Relaxed structures from a DFT study of interstitial C in MoS2 (R3m)

They can include metastable forms and reference structures, such as a clean host or a free molecule. Learned potentials proposed many of the starting structures, and made any amorphous part.

A periodic cell (CMo16S32, charge +2), relaxed in r2SCAN+rVV10:
49
Lattice="6.3508 -3.6667 -6.1949 0 7.3333 -6.1949 6.3508 3.6667 6.1949" pbc="T T T"
S 6.327 4.263 -8.332
S 6.353 -1.826 -7.731
S 4.78 0.885 -7.695
S 7.928 0.882 -7.695
C 6.349 3.168 -7.171
Mo 4.817 4.593 -6.295
Mo 7.885 4.592 -6.302
Mo 6.355 1.669 -6.01
S 6.354 -1.836 -4.68
S 3.207 3.688 -4.7
S 9.493 3.691 -4.704
S 1.59 6.392 -4.652
S 4.778 6.39 -4.672
S 7.929 6.388 -4.676
S 11.112 6.391 -4.656
S 4.669 0.858 -4.551
S 6.354 3.71 -4.603
S 8.041 0.859 -4.549
S 4.732 -0.794 -1.566
S 7.969 -0.797 -1.572
S 7.944 4.574 -1.55
S 3.175 7.301 -1.588
S 6.352 7.328 -1.581
S 9.524 7.302 -1.584
S 3.181 1.85 -1.544
S 6.352 1.868 -1.549
S 9.524 1.852 -1.547
S 4.762 4.573 -1.55
Mo 3.169 0.011 0.001
Mo 6.354 0.036 0.002
Mo 9.537 0.01 -0.005
Mo 1.62 2.731 0.026
Mo 11.088 2.731 0.024
Mo 4.77 2.752 0.02
Mo 7.937 2.752 0.018
Mo 3.185 5.488 0.007
Mo 6.354 5.501 -0.011
Mo 9.522 5.489 0.008
Mo 4.756 8.243 -0.04
Mo 7.947 8.244 -0.036
Mo 6.353 10.985 -0.011
S 6.35 7.342 1.523
S 3.201 1.808 1.584
S 6.354 1.841 1.578
S 9.506 1.807 1.581
S 4.785 4.597 1.562
S 7.923 4.596 1.562
S 4.765 2.764 4.618
S 7.939 2.764 4.621

A periodic cell (CMo16S32, charge +4), relaxed in r2SCAN+rVV10:
49
Lattice="6.3508 -3.6667 -6.1949 0 7.3333 -6.1949 6.3508 3.6667 6.1949" pbc="T T T"
S 6.336 3.664 -7.768
Mo 7.941 -0.845 -6.22
Mo 6.345 1.813 -6.224
Mo 4.738 4.596 -6.226
Mo 7.94 4.586 -6.227
Mo 3.243 7.295 -6.231
Mo 12.637 7.294 -6.228
S 4.767 0.903 -4.658
S 7.94 0.958 -4.655
S 3.164 3.678 -4.659
S 6.34 3.669 -4.682
S 9.539 3.669 -4.683
S 7.939 6.431 -4.682
S 4.785 6.403 -4.647
S 11.094 6.402 -4.647
S 6.417 -1.865 -4.459
S 1.591 6.471 -4.468
S 4.766 -0.915 -1.609
S 7.939 -0.899 -1.572
S 3.168 1.833 -1.57
S 6.348 1.866 -1.584
S 9.531 1.866 -1.583
S 1.587 4.594 -1.597
S 4.785 4.571 -1.585
S 7.939 4.581 -1.565
S 11.092 4.57 -1.583
S 3.191 7.331 -1.574
S 6.376 7.32 -1.587
S 9.502 7.32 -1.586
Mo 6.325 0.017 -0.028
Mo 9.555 0.017 -0.028
Mo 4.763 2.749 -0.038
Mo 7.94 2.749 -0.007
Mo 11.116 2.749 -0.035
Mo 3.185 5.48 -0.031
Mo 6.353 5.496 -0.006
Mo 9.526 5.496 -0.005
Mo 7.94 8.247 -0.041
Mo 4.791 8.263 -0.032
C 1.589 0.908 1.353
S 6.331 1.835 1.536
S 9.547 1.835 1.536
S 4.761 4.57 1.535
S 6.363 7.345 1.535
S 7.939 4.578 1.553
S 3.118 1.803 1.732
S 4.761 2.753 4.586
S 7.938 2.754 4.625
S 6.358 5.499 4.628

A periodic cell (CMo16S32), relaxed in r2SCAN+rVV10:
49
Lattice="6.3508 -3.6667 -6.1949 0 7.3333 -6.1949 6.3508 3.6667 6.1949" pbc="T T T"
Mo 6.388 3.724 -12.237
S 6.351 -1.845 -7.689
S 4.803 0.934 -7.71
S 3.219 3.705 -7.728
S 6.39 3.708 -7.725
S 9.508 3.652 -7.702
C 11.152 6.658 -7.149
Mo 3.22 1.87 -6.172
Mo 6.39 1.869 -6.172
Mo 1.64 4.608 -6.163
Mo 4.805 4.619 -6.179
Mo 7.969 4.609 -6.158
Mo 4.805 -0.876 -6.129
Mo 9.572 7.394 -6.029
S 6.408 -1.742 -4.556
S 7.971 0.94 -4.621
S 4.805 0.976 -4.603
S 3.226 3.699 -4.613
S 6.38 3.697 -4.609
S 9.576 3.691 -4.632
S 1.668 6.427 -4.582
S 7.939 6.428 -4.572
S 4.801 6.461 -4.638
S 11.159 6.424 -4.485
S 4.758 9.399 -2.321
S 4.807 -0.89 -1.553
S 3.192 1.853 -1.569
S 6.418 1.852 -1.564
S 1.541 -0.881 -1.502
S 8.069 -0.877 -1.49
S 9.606 1.82 -1.487
S 1.61 4.615 -1.546
S 4.803 4.614 -1.545
S 7.996 4.612 -1.543
S 6.443 7.318 -1.506
Mo 3.203 0.014 -0.01
Mo 6.406 0.018 0
Mo 1.605 2.785 -0.002
Mo 4.806 2.765 -0.023
Mo 8.004 2.785 0.005
Mo 3.2 5.507 0.027
Mo 6.407 5.508 0.027
Mo 4.803 8.32 -0.004
S 3.183 1.854 1.486
S 6.423 1.859 1.498
S 9.557 1.931 1.647
S 4.804 4.579 1.569
S 7.988 4.611 1.576
S 6.384 7.359 1.56

A periodic cell (CMo16S32, atomic moments summing to 1.6 μB), relaxed in r2SCAN+rVV10:
49
Lattice="6.3508 -3.6667 -6.1949 0 7.3333 -6.1949 6.3508 3.6667 6.1949" pbc="T T T"
Mo 6.379 3.68 -12.248
S 6.358 -1.867 -7.686
S 4.803 0.917 -7.716
S 3.199 3.697 -7.715
S 6.407 3.697 -7.715
S 9.595 3.736 -7.682
S 1.565 6.434 -7.683
S 8.04 6.435 -7.682
C 11.155 6.443 -7.163
Mo 3.218 1.852 -6.175
Mo 6.39 1.852 -6.176
Mo 4.804 4.599 -6.174
Mo 4.804 -0.901 -6.14
Mo 1.625 4.602 -6.138
Mo 7.983 4.603 -6.137
Mo 11.155 4.613 -6.055
Mo 9.579 7.347 -6.054
S 6.404 -1.777 -4.572
S 7.978 0.933 -4.63
S 4.804 0.951 -4.611
S 3.228 3.677 -4.609
S 6.378 3.677 -4.61
S 9.544 3.654 -4.571
S 1.665 6.428 -4.571
S 4.803 6.436 -4.628
S 7.942 6.428 -4.571
S 11.154 6.436 -4.456
S 3.197 1.841 -1.561
S 6.409 1.841 -1.56
S 4.803 4.622 -1.559
S 4.803 -0.908 -1.548
S 9.597 1.801 -1.49
S 1.62 4.609 -1.549
S 7.985 4.608 -1.548
S 6.361 7.402 -1.487
Mo 3.212 0.004 0.005
Mo 6.395 0.005 0.007
Mo 1.612 2.77 0.002
Mo 4.804 2.767 -0.025
Mo 7.995 2.771 0.004
Mo 3.208 5.526 0.008
Mo 6.401 5.526 0.008
S 3.195 1.841 1.508
S 6.41 1.843 1.511
S 4.804 4.618 1.517
S 9.554 1.89 1.624
S 7.98 4.601 1.566
S 6.415 7.321 1.624
S 4.792 2.747 3.596

A periodic cell (CMo16S32, charge +1, atomic moments summing to 0.8 μB), relaxed in r2SCAN+rVV10:
49
Lattice="6.3508 -3.6667 -6.1949 0 7.3333 -6.1949 6.3508 3.6667 6.1949" pbc="T T T"
Mo 6.387 3.722 -12.273
S 6.358 -1.828 -7.697
S 4.802 0.938 -7.703
S 7.958 0.948 -7.729
S 9.488 3.649 -7.712
S 3.226 3.704 -7.719
S 6.379 3.705 -7.718
C 11.159 6.622 -7.207
Mo 7.956 -0.88 -6.185
Mo 3.22 1.871 -6.159
Mo 6.387 1.871 -6.16
Mo 1.644 4.614 -6.16
Mo 4.804 4.621 -6.164
Mo 7.964 4.614 -6.158
Mo 4.804 -0.882 -6.131
Mo 9.572 7.388 -6.076
S 6.4 -1.764 -4.565
S 7.975 0.947 -4.613
S 4.803 0.966 -4.595
S 3.222 3.702 -4.601
S 6.383 3.701 -4.6
S 9.579 3.698 -4.638
S 1.65 6.438 -4.587
S 7.957 6.438 -4.584
S 4.803 6.459 -4.619
S 11.156 6.428 -4.522
S 4.792 9.35 -2.344
S 1.576 -0.877 -1.506
S 4.804 -0.885 -1.539
S 8.03 -0.877 -1.504
S 9.597 1.837 -1.499
S 3.197 1.859 -1.55
S 6.41 1.859 -1.547
S 4.803 4.608 -1.544
S 7.997 4.613 -1.533
S 6.466 7.316 -1.517
Mo 3.208 0.021 0.01
Mo 6.4 0.022 0.012
Mo 4.804 2.773 -0.006
Mo 8.002 2.787 0.013
Mo 3.21 5.509 0.027
Mo 6.397 5.509 0.028
Mo 4.803 8.313 -0.019
S 3.181 1.863 1.514
S 6.424 1.865 1.518
S 9.56 1.902 1.632
S 4.803 4.592 1.579
S 7.982 4.615 1.583
S 6.378 7.366 1.555

A periodic cell (CMo16S32, charge +3, atomic moments summing to 0.8 μB), relaxed in r2SCAN+rVV10:
49
Lattice="6.3508 -3.6667 -6.1949 0 7.3333 -6.1949 6.3508 3.6667 6.1949" pbc="T T T"
S 6.343 3.664 -7.769
Mo 7.94 -0.864 -6.221
Mo 6.351 1.818 -6.222
Mo 4.751 4.591 -6.223
Mo 7.94 4.586 -6.224
Mo 3.222 7.31 -6.228
Mo 12.659 7.31 -6.225
S 4.766 0.905 -4.664
S 7.94 0.949 -4.654
S 3.167 3.679 -4.664
S 6.346 3.667 -4.676
S 9.533 3.666 -4.676
S 4.784 6.403 -4.656
S 7.939 6.426 -4.675
S 11.096 6.403 -4.654
S 6.397 -1.856 -4.473
S 1.59 6.46 -4.484
S 4.769 -0.917 -1.597
S 7.939 -0.904 -1.572
S 3.165 1.834 -1.577
S 6.348 1.855 -1.582
S 9.532 1.855 -1.581
S 1.588 4.594 -1.594
S 4.777 4.575 -1.584
S 7.939 4.582 -1.57
S 11.101 4.574 -1.582
S 3.184 7.331 -1.574
S 6.364 7.327 -1.588
S 9.513 7.327 -1.587
Mo 6.337 0.009 -0.025
Mo 9.544 0.009 -0.025
Mo 4.759 2.746 -0.042
Mo 11.122 2.745 -0.039
Mo 7.94 2.751 -0.013
Mo 3.179 5.484 -0.028
Mo 6.354 5.499 -0.015
Mo 9.526 5.499 -0.014
Mo 4.779 8.258 -0.028
Mo 7.94 8.251 -0.045
C 1.588 0.913 1.442
S 6.336 1.835 1.531
S 9.543 1.835 1.532
S 4.762 4.571 1.53
S 7.939 4.582 1.542
S 6.362 7.345 1.531
S 3.133 1.81 1.718
S 4.759 2.751 4.599
S 7.938 2.76 4.618
S 6.361 5.5 4.619

A periodic cell (CMo32S64, atomic moments summing to 1.6 μB), relaxed in r2SCAN+rVV10:
97
Lattice="-12.7017 0 0 -6.3508 -11 0 -6.3508 -3.6667 12.3898" pbc="T T T"
Mo -15.881 -11 0.02
Mo -12.698 -10.999 0.021
Mo -17.466 -8.254 0.02
Mo -11.113 -8.253 0.021
Mo -7.939 -8.252 0.042
Mo -14.29 -8.25 0.002
Mo -15.875 -5.497 0.021
Mo -12.704 -5.497 0.021
Mo -9.528 -5.501 0.009
Mo -6.349 -5.501 0.009
Mo -11.116 -2.749 0.042
Mo -7.939 -2.748 0.009
Mo -4.761 -2.749 0.042
Mo -19.064 -11.006 0.122
Mo -9.514 -11.006 0.123
Mo -14.289 -2.735 0.122
S -15.87 -9.162 1.562
S -12.71 -9.162 1.562
S -9.536 -9.136 1.613
S -6.342 -9.136 1.613
S -14.29 -6.425 1.563
S -11.114 -6.416 1.565
S -7.939 -6.403 1.569
S -4.763 -6.417 1.564
S -12.681 -3.69 1.612
S -9.515 -3.673 1.569
S -6.363 -3.673 1.57
S -3.196 -3.689 1.613
S -11.083 -0.924 1.613
S -7.939 -0.917 1.564
S -4.794 -0.923 1.613
S -1.588 -0.916 1.719
S -19.05 -10.998 4.607
S -15.877 -10.985 4.596
S -12.702 -10.985 4.596
S -9.529 -10.998 4.607
S -17.451 -8.258 4.595
S -14.29 -8.25 4.61
S -11.128 -8.259 4.594
S -7.939 -8.265 4.581
S -15.864 -5.508 4.595
S -12.716 -5.508 4.594
S -9.537 -5.506 4.566
S -6.341 -5.506 4.566
S -14.289 -2.752 4.607
S -11.127 -2.742 4.582
S -7.939 -2.738 4.568
S -4.751 -2.742 4.582
Mo -9.528 -7.345 6.124
Mo -6.35 -7.345 6.125
Mo -11.125 -4.579 6.124
Mo -7.939 -4.584 6.109
Mo -4.753 -4.578 6.125
Mo -9.536 -1.827 6.127
Mo -6.342 -1.827 6.126
Mo -17.464 -10.083 6.159
Mo -14.29 -10.084 6.161
Mo -11.116 -10.083 6.158
Mo -7.939 -10.085 6.155
Mo -15.877 -7.333 6.16
Mo -12.702 -7.333 6.159
Mo -14.29 -4.585 6.158
Mo -12.703 -1.832 6.155
Mo -3.174 -1.832 6.155
S -9.548 -5.512 7.641
S -6.331 -5.511 7.642
S -7.939 -2.729 7.645
S -19.054 -11 7.714
S -15.879 -11.009 7.708
S -12.7 -11.009 7.708
S -9.526 -11 7.713
S -17.474 -8.247 7.707
S -14.29 -8.249 7.718
S -11.106 -8.247 7.706
S -7.939 -8.244 7.695
S -15.884 -5.494 7.707
S -12.696 -5.494 7.706
S -11.11 -2.754 7.696
S -4.768 -2.753 7.696
S -14.29 -2.749 7.713
S -7.945 -4.598 9.78
S -22.238 -12.839 10.846
S -19.043 -12.839 10.846
S -20.64 -10.072 10.846
S -17.468 -10.085 10.849
S -11.111 -10.085 10.849
S -14.29 -4.58 10.849
S -15.858 -12.878 10.894
S -12.722 -12.878 10.894
S -14.29 -10.099 10.854
S -19.081 -7.294 10.894
S -15.891 -7.325 10.854
S -12.688 -7.325 10.854
S -9.498 -7.294 10.894
S -17.514 -4.578 10.894
S -11.065 -4.578 10.894
C -7.937 -4.578 11.399

A periodic cell (CMo32S64, charge +1, atomic moments summing to 0.8 μB), relaxed in r2SCAN+rVV10:
97
Lattice="-12.7017 0 0 -6.3508 -11 0 -6.3508 -3.6667 12.3898" pbc="T T T"
Mo -12.698 -11.006 0.026
Mo -17.467 -8.258 0.035
Mo -14.289 -8.26 0.018
Mo -11.112 -8.258 0.036
Mo -15.884 -5.522 0.023
Mo -12.695 -5.523 0.023
Mo -9.524 -5.503 0.023
Mo -6.352 -5.504 0.024
Mo -11.1 -2.752 0.021
Mo -7.938 -2.751 0.019
Mo -4.777 -2.752 0.023
Mo -9.53 -0.007 0.025
Mo -19.056 -10.981 0.113
Mo -9.523 -10.981 0.115
Mo -7.938 -8.252 0.057
S -12.715 -3.662 1.542
S -3.162 -3.662 1.543
S -15.871 -9.176 1.578
S -12.709 -9.175 1.579
S -9.534 -9.136 1.629
S -6.343 -9.138 1.628
S -14.29 -6.426 1.576
S -11.114 -6.418 1.58
S -7.939 -6.404 1.586
S -4.763 -6.42 1.58
S -9.52 -3.67 1.577
S -6.358 -3.671 1.578
S -11.091 -0.934 1.605
S -7.939 -0.92 1.574
S -4.787 -0.934 1.607
S -1.587 -0.942 1.662
S -19.051 -10.999 4.623
S -15.874 -11.004 4.626
S -12.705 -11.004 4.626
S -9.527 -10.999 4.623
S -17.453 -8.265 4.612
S -14.29 -8.262 4.622
S -11.126 -8.265 4.611
S -7.938 -8.263 4.603
S -15.864 -5.509 4.601
S -12.717 -5.508 4.6
S -9.536 -5.507 4.584
S -6.341 -5.507 4.586
S -14.29 -2.75 4.62
S -11.119 -2.736 4.604
S -7.939 -2.747 4.609
S -4.758 -2.737 4.605
Mo -9.532 -7.344 6.144
Mo -6.346 -7.345 6.145
Mo -11.132 -4.579 6.133
Mo -7.939 -4.591 6.135
Mo -4.746 -4.579 6.136
Mo -17.462 -10.09 6.176
Mo -14.289 -10.091 6.181
Mo -11.117 -10.089 6.176
Mo -7.938 -10.085 6.173
Mo -15.876 -7.337 6.168
Mo -12.704 -7.337 6.166
Mo -14.29 -4.588 6.164
Mo -12.704 -1.833 6.17
Mo -9.527 -1.841 6.169
Mo -6.35 -1.841 6.17
Mo -3.174 -1.833 6.171
S -19.054 -11.003 7.73
S -15.878 -11.013 7.733
S -12.701 -11.012 7.732
S -9.525 -11.002 7.729
S -17.466 -8.251 7.72
S -11.113 -8.25 7.718
S -14.289 -8.249 7.727
S -7.94 -8.242 7.714
S -15.878 -5.497 7.714
S -12.7 -5.497 7.713
S -9.565 -5.504 7.65
S -6.314 -5.503 7.653
S -14.29 -2.754 7.724
S -11.119 -2.761 7.715
S -7.939 -2.776 7.718
S -4.758 -2.761 7.716
S -7.946 -5.324 10.031
S -20.641 -10.099 10.85
S -15.861 -12.864 10.896
S -12.718 -12.863 10.895
S -22.236 -12.843 10.859
S -19.044 -12.843 10.86
S -17.453 -10.106 10.859
S -14.29 -10.102 10.867
S -11.126 -10.106 10.858
S -18.979 -7.388 10.86
S -9.6 -7.386 10.861
S -15.868 -7.336 10.853
S -12.711 -7.336 10.854
S -17.507 -4.571 10.881
S -14.289 -4.582 10.855
S -11.071 -4.571 10.884
C -7.939 -4.4 11.361
Mo -7.939 -6.383 12.353

A periodic cell (CMo16S32, charge +1, net moment 1 μB), relaxed in HSE06:
49
Lattice="6.3508 -3.6667 -6.1949 0 7.3333 -6.1949 6.3508 3.6667 6.1949" pbc="T T T"
Mo 6.383 3.721 -12.277
S 6.361 -1.826 -7.676
S 4.803 0.939 -7.685
S 7.96 0.949 -7.709
S 9.486 3.649 -7.696
S 3.227 3.703 -7.7
S 6.379 3.703 -7.7
C 11.158 6.623 -7.211
Mo 7.96 -0.88 -6.182
Mo 3.219 1.871 -6.159
Mo 6.387 1.871 -6.159
Mo 1.644 4.614 -6.16
Mo 4.803 4.62 -6.164
Mo 7.962 4.614 -6.159
Mo 4.803 -0.883 -6.132
Mo 9.575 7.387 -6.081
S 9.579 3.699 -4.659
S 6.402 -1.764 -4.585
S 7.976 0.946 -4.632
S 4.803 0.965 -4.614
S 3.223 3.702 -4.618
S 6.383 3.701 -4.618
S 1.651 6.44 -4.606
S 7.957 6.44 -4.606
S 4.803 6.46 -4.638
S 11.155 6.424 -4.549
S 4.794 9.348 -2.324
S 1.578 -0.878 -1.487
S 4.804 -0.887 -1.52
S 8.028 -0.878 -1.486
S 9.595 1.84 -1.48
S 3.198 1.859 -1.53
S 6.408 1.859 -1.529
S 4.803 4.607 -1.524
S 7.996 4.614 -1.513
S 6.469 7.317 -1.501
Mo 3.208 0.024 0.012
Mo 6.399 0.024 0.013
Mo 4.804 2.774 -0.002
Mo 7.998 2.786 0.015
Mo 3.212 5.511 0.027
Mo 6.395 5.512 0.028
Mo 4.803 8.308 -0.027
S 3.185 1.863 1.507
S 6.42 1.864 1.509
S 6.379 7.366 1.536
S 9.557 1.901 1.611
S 4.803 4.592 1.562
S 7.982 4.613 1.564

A periodic cell (CMo16S32, net moment 2 μB), relaxed in HSE06:
49
Lattice="6.3508 -3.6667 -6.1949 0 7.3333 -6.1949 6.3508 3.6667 6.1949" pbc="T T T"
Mo 6.379 3.679 -12.248
S 6.358 -1.866 -7.666
S 4.802 0.918 -7.697
S 3.198 3.697 -7.696
S 6.406 3.698 -7.696
S 9.595 3.737 -7.662
S 1.564 6.435 -7.664
S 4.803 6.427 -7.724
S 8.04 6.435 -7.663
C 11.155 6.443 -7.163
Mo 3.218 1.851 -6.175
Mo 6.39 1.851 -6.176
Mo 4.804 4.599 -6.174
Mo 4.804 -0.902 -6.14
Mo 1.626 4.602 -6.138
Mo 7.983 4.602 -6.137
Mo 11.156 4.612 -6.055
Mo 9.579 7.347 -6.054
S 6.404 -1.777 -4.591
S 7.978 0.933 -4.649
S 4.804 0.951 -4.63
S 3.228 3.677 -4.629
S 6.379 3.677 -4.629
S 9.544 3.654 -4.59
S 1.665 6.428 -4.591
S 4.803 6.436 -4.647
S 7.942 6.428 -4.59
S 11.154 6.436 -4.475
S 3.196 1.841 -1.542
S 6.409 1.842 -1.541
S 9.597 1.802 -1.471
S 1.619 4.61 -1.53
S 4.802 4.623 -1.54
S 7.985 4.609 -1.529
S 6.361 7.403 -1.468
Mo 3.212 0.003 0.005
Mo 6.395 0.004 0.007
Mo 1.613 2.769 0.002
Mo 4.804 2.766 -0.025
Mo 7.995 2.77 0.004
Mo 3.208 5.525 0.008
Mo 6.401 5.525 0.008
S 3.195 1.841 1.489
S 6.41 1.843 1.492
S 4.804 4.618 1.498
S 7.98 4.601 1.547
S 9.554 1.89 1.605
S 6.415 7.321 1.605
S 4.792 2.748 3.616

A periodic cell (CMo16S32, charge +2), relaxed in HSE06:
49
Lattice="6.3508 -3.6667 -6.1949 0 7.3333 -6.1949 6.3508 3.6667 6.1949" pbc="T T T"
S 6.332 4.266 -8.315
S 6.353 -1.828 -7.711
S 4.78 0.881 -7.671
S 7.927 0.88 -7.671
C 6.351 3.17 -7.177
Mo 4.815 4.593 -6.302
Mo 7.887 4.593 -6.308
Mo 6.354 1.681 -6.012
S 6.354 -1.843 -4.686
S 3.207 3.69 -4.719
S 9.495 3.692 -4.723
S 1.59 6.393 -4.667
S 4.779 6.389 -4.694
S 7.927 6.387 -4.697
S 11.113 6.392 -4.67
S 4.668 0.855 -4.569
S 8.041 0.855 -4.569
S 6.353 3.717 -4.631
S 1.589 -0.902 -1.556
S 4.734 -0.793 -1.55
S 7.968 -0.795 -1.554
S 3.181 7.299 -1.571
S 6.352 7.328 -1.562
S 9.52 7.299 -1.568
S 3.181 1.847 -1.524
S 9.524 1.849 -1.526
S 6.352 1.869 -1.533
S 4.763 4.572 -1.531
S 7.943 4.573 -1.531
Mo 3.17 0.008 0.002
Mo 6.353 0.038 -0.001
Mo 9.535 0.007 -0.003
Mo 1.618 2.727 0.03
Mo 11.089 2.727 0.029
Mo 4.77 2.752 0.019
Mo 7.937 2.752 0.019
Mo 3.183 5.49 0.007
Mo 6.353 5.503 -0.011
Mo 9.523 5.491 0.009
Mo 4.756 8.246 -0.039
Mo 7.947 8.246 -0.036
Mo 6.352 10.982 -0.009
S 4.784 4.597 1.543
S 7.922 4.597 1.543
S 6.35 7.345 1.504
S 3.201 1.808 1.565
S 6.354 1.842 1.56
S 9.505 1.806 1.563
S 4.766 2.765 4.636

A periodic cell (CMo16S32, charge +4), relaxed in HSE06:
49
Lattice="6.3508 -3.6667 -6.1949 0 7.3333 -6.1949 6.3508 3.6667 6.1949" pbc="T T T"
S 6.335 3.664 -7.751
Mo 7.94 -0.841 -6.213
Mo 6.345 1.812 -6.226
Mo 4.737 4.599 -6.227
Mo 7.94 4.587 -6.23
Mo 3.248 7.294 -6.221
Mo 12.632 7.294 -6.218
S 4.765 0.903 -4.679
S 7.94 0.965 -4.672
S 3.166 3.677 -4.68
S 6.34 3.669 -4.703
S 9.539 3.669 -4.704
S 4.791 6.4 -4.662
S 7.94 6.431 -4.702
S 11.088 6.399 -4.661
S 6.422 -1.866 -4.473
S 1.59 6.477 -4.479
S 4.763 -0.914 -1.594
S 7.939 -0.897 -1.556
S 6.348 1.867 -1.569
S 9.532 1.867 -1.568
S 1.588 4.593 -1.58
S 4.788 4.568 -1.569
S 11.09 4.567 -1.567
S 3.193 7.331 -1.557
S 6.38 7.319 -1.57
S 9.499 7.319 -1.57
S 1.587 -0.913 -1.544
S 0.006 1.833 -1.544
S 3.17 1.834 -1.547
S 7.939 4.579 -1.547
Mo 6.323 0.015 -0.03
Mo 9.557 0.015 -0.03
Mo 4.766 2.749 -0.037
Mo 7.94 2.746 -0.01
Mo 11.113 2.749 -0.034
Mo 3.183 5.479 -0.032
Mo 6.352 5.497 -0.008
Mo 9.526 5.497 -0.007
Mo 7.94 8.246 -0.038
Mo 4.791 8.267 -0.032
C 1.589 0.907 1.35
S 6.333 1.834 1.516
S 9.545 1.834 1.517
S 4.763 4.57 1.515
S 7.939 4.577 1.532
S 6.363 7.344 1.515
S 3.111 1.801 1.718
S 4.765 2.754 4.602

A periodic cell (CMo16S32, charge +3, net moment 1 μB), relaxed in HSE06:
49
Lattice="6.3508 -3.6667 -6.1949 0 7.3333 -6.1949 6.3508 3.6667 6.1949" pbc="T T T"
S 6.344 3.663 -7.752
Mo 7.94 -0.863 -6.215
Mo 6.351 1.817 -6.223
Mo 4.752 4.592 -6.224
Mo 7.94 4.586 -6.225
Mo 3.223 7.312 -6.221
Mo 12.657 7.312 -6.218
S 4.766 0.904 -4.685
S 7.94 0.953 -4.672
S 3.167 3.678 -4.684
S 6.346 3.665 -4.695
S 9.533 3.665 -4.696
S 4.788 6.401 -4.673
S 7.939 6.427 -4.694
S 11.091 6.401 -4.672
S 6.402 -1.858 -4.486
S 1.59 6.468 -4.499
S 1.587 -0.906 -1.555
S 4.767 -0.917 -1.579
S 7.94 -0.903 -1.554
S 0.01 1.834 -1.557
S 3.165 1.835 -1.558
S 6.348 1.856 -1.567
S 9.532 1.856 -1.565
S 1.588 4.591 -1.576
S 4.779 4.573 -1.567
S 7.94 4.582 -1.552
S 11.099 4.572 -1.565
S 3.184 7.33 -1.557
S 6.366 7.327 -1.57
S 9.513 7.326 -1.569
Mo 6.335 0.009 -0.027
Mo 9.544 0.008 -0.026
Mo 4.758 2.744 -0.041
Mo 7.94 2.75 -0.015
Mo 11.122 2.743 -0.039
Mo 3.177 5.483 -0.029
Mo 6.353 5.499 -0.016
Mo 9.527 5.499 -0.015
Mo 4.777 8.259 -0.029
Mo 7.94 8.253 -0.044
C 1.588 0.915 1.443
S 6.337 1.835 1.511
S 9.542 1.835 1.512
S 4.763 4.57 1.509
S 7.939 4.582 1.522
S 6.362 7.345 1.51
S 3.128 1.808 1.705
S 4.761 2.751 4.618

A periodic cell (CMo16S32), relaxed in HSE06:
49
Lattice="6.3508 -3.6667 -6.1949 0 7.3333 -6.1949 6.3508 3.6667 6.1949" pbc="T T T"
Mo 6.383 3.721 -12.241
S 6.352 -1.843 -7.668
S 4.804 0.936 -7.692
S 7.963 0.95 -7.72
S 3.22 3.705 -7.71
S 6.389 3.706 -7.708
S 9.508 3.651 -7.685
S 1.542 6.452 -7.677
S 8.067 6.455 -7.667
C 11.152 6.655 -7.153
Mo 3.219 1.871 -6.171
Mo 6.39 1.871 -6.171
Mo 1.639 4.606 -6.164
Mo 4.804 4.619 -6.178
Mo 7.968 4.607 -6.159
Mo 4.804 -0.875 -6.13
Mo 9.576 7.393 -6.035
S 9.574 3.691 -4.652
S 4.802 6.461 -4.658
S 6.407 -1.742 -4.577
S 7.971 0.94 -4.639
S 4.805 0.976 -4.621
S 3.227 3.7 -4.63
S 6.379 3.698 -4.628
S 1.668 6.428 -4.603
S 7.939 6.429 -4.595
S 11.157 6.42 -4.512
S 4.765 9.4 -2.307
S 4.807 -0.891 -1.534
S 9.604 1.822 -1.468
S 3.193 1.854 -1.548
S 6.417 1.853 -1.544
S 4.804 4.614 -1.526
S 7.995 4.615 -1.523
S 6.444 7.318 -1.49
Mo 3.202 0.017 -0.007
Mo 6.406 0.02 0
Mo 1.608 2.785 0.001
Mo 4.805 2.766 -0.019
Mo 8 2.786 0.007
Mo 3.204 5.508 0.028
Mo 6.404 5.509 0.028
Mo 4.802 8.313 -0.009
S 3.187 1.854 1.479
S 6.42 1.859 1.488
S 6.385 7.359 1.541
S 9.555 1.93 1.624
S 4.804 4.578 1.554
S 7.988 4.61 1.558

A periodic cell (CMo16S32, charge +1, net moment 1 μB), relaxed in DD-RSH-CAM:
49
Lattice="6.3508 -3.6667 -6.1949 0 7.3333 -6.1949 6.3508 3.6667 6.1949" pbc="T T T"
Mo 6.384 3.721 -12.276
S 6.361 -1.826 -7.676
S 4.803 0.939 -7.684
S 7.96 0.949 -7.708
S 9.486 3.649 -7.696
S 3.227 3.703 -7.7
S 6.378 3.704 -7.7
C 11.158 6.623 -7.211
Mo 7.96 -0.88 -6.181
Mo 3.219 1.871 -6.159
Mo 6.387 1.871 -6.159
Mo 1.644 4.614 -6.161
Mo 4.803 4.62 -6.164
Mo 7.962 4.614 -6.16
Mo 4.803 -0.883 -6.132
Mo 9.575 7.387 -6.081
S 9.579 3.7 -4.659
S 6.401 -1.764 -4.585
S 7.975 0.946 -4.632
S 4.803 0.966 -4.614
S 3.223 3.702 -4.619
S 6.383 3.701 -4.618
S 1.651 6.44 -4.606
S 7.957 6.439 -4.605
S 4.803 6.459 -4.639
S 11.155 6.424 -4.549
S 4.794 9.348 -2.324
S 1.578 -0.877 -1.487
S 4.804 -0.887 -1.52
S 8.028 -0.878 -1.486
S 9.595 1.84 -1.48
S 3.198 1.859 -1.53
S 6.408 1.859 -1.528
S 4.803 4.607 -1.524
S 7.996 4.615 -1.513
S 6.469 7.317 -1.501
Mo 3.208 0.024 0.012
Mo 6.399 0.024 0.013
Mo 4.804 2.774 -0.002
Mo 7.997 2.786 0.015
Mo 3.212 5.511 0.027
Mo 6.394 5.511 0.028
Mo 4.803 8.306 -0.027
S 3.186 1.863 1.506
S 6.42 1.864 1.508
S 6.379 7.367 1.536
S 9.557 1.901 1.61
S 4.803 4.592 1.562
S 7.982 4.613 1.564
